Crystal record: Y2Ir2Li (Immm)

Y2Ir2Li was modelled from Y2Ir2Ag (Immm) by replacing Ag by Li.

How was it computed?
We optimised the atoms and lattice with plane-wave r2SCAN in our DFT code, keeping the symmetry. For comparison we relaxed it with the hybrid HSE06 (our DFT code).

Computing times, on virtual CPUs of a shared AMD EPYC server
Method | k-points | One run
r2SCAN (our DFT code) | 10×10×10 | 83 s on 1 CPU
LAK (VASP) | 10×10×10 | not given
HSE06 (our DFT code) | 8×8×8 | 39 s on 6 CPUs
One run is the wall time to compute the 5-atom cell from scratch, at fixed geometry with those k-points, plus any analysis of its bands, orbitals and charges, which differs between methods.

The plasma energy is the unscreened one, from the bands' slopes on the Fermi surface, which was sampled on a fine grid of its own, and not on the k-mesh. It is not the plasmon's energy, which is shifted by transitions between bands. Among metals that have been measured, Drude fits to optical data mostly come within 10% of such values for simple and noble metals. They are up to about 40% lower for transition metals and their compounds, and lower still for strongly correlated ones. The mean over directions is a root mean square. Spin-orbit coupling can matter with Ir: in tests on metals with 5d elements, it lowered the plasma energy by 5% typically and 17% at most. The resistivity is only the part that phonons cause in a perfect, ordered crystal, by the Boltzmann equation with harmonic phonons and no thermal expansion. In tests, half of 74 compounds measured 1.1 to 2 times r2SCAN's value, or 1.2 to 2.1 times PBEsol's, in part from their defects. A quarter measured more, carbides often several times as much, and a few about a third less than was computed. Spin-orbit coupling is left out, and can matter with Ir: in tests with Ta, W, Re, Ir and Pt, leaving it out put the resistivity 4 to 36% low. The mean over directions is the inverse of the mean conductivity, and is near a polycrystal's value. HSE06 tends to make a metal's bands too wide and its moments too large, so a GGA is often nearer to measurement.

Where are the atoms?
The crystal is orthorhombic (Immm). Its primitive cell in POSCAR format:
Y2Ir2Li
1.0
-2.1031 2.9145 4.0524
2.1031 -2.9145 4.0524
2.1031 2.9145 -4.0524
Y Li Ir
2 1 2
Direct
0.2924 0.2924 0
0.7076 0.7076 0
0 0.5 0.5
0.2753 0 0.2753
0.7247 0 0.7247

What is known of its stability?
At 0 K, r2SCAN finds no imaginary vibration in a supercell of 320 atoms.

What does the calculation predict?
Formation energy (eV/atom): r2SCAN gives −0.725, HSE06 gives −0.743
Volume per atom (Å³): r2SCAN gives 19.87, HSE06 gives 19.71
Resistivity from phonons at 300 K (mean over directions), in μΩ cm: r2SCAN gives 17.9
Drude plasma energy (mean over directions), in eV: r2SCAN gives 4.10

It has no band gap in r2SCAN, and the states at the Fermi level are mainly Y d and Ir d. It has none in HSE06 either. N12 in the program VASP disagrees on the formation energy, giving −0.538 eV/atom.